Relaxed structures: Cu2InGaSe4

In Cu2InGaSe4, every Se atom was replaced by S or Te. Each began in the structure of Cu2InGaSe4, and the atoms and the lattice relaxed within its symmetry.

Cu2InGaS4 (I-4), held on the lattice of Cu2InGaSe4, relaxed in PBEsol (GPAW):
{"group": "I-4", "cell": {"a": 5.673, "c": 11.38}, "sites": [["Cu", "2a", 0, 0, 0], ["Cu", "2d", 0, 0.5, 0.75], ["Ga", "2c", 0, 0.5, 0.25], ["In", "2b", 0, 0, 0.5], ["S", "8g", 0.2363, 0.7622, 0.1304]]}
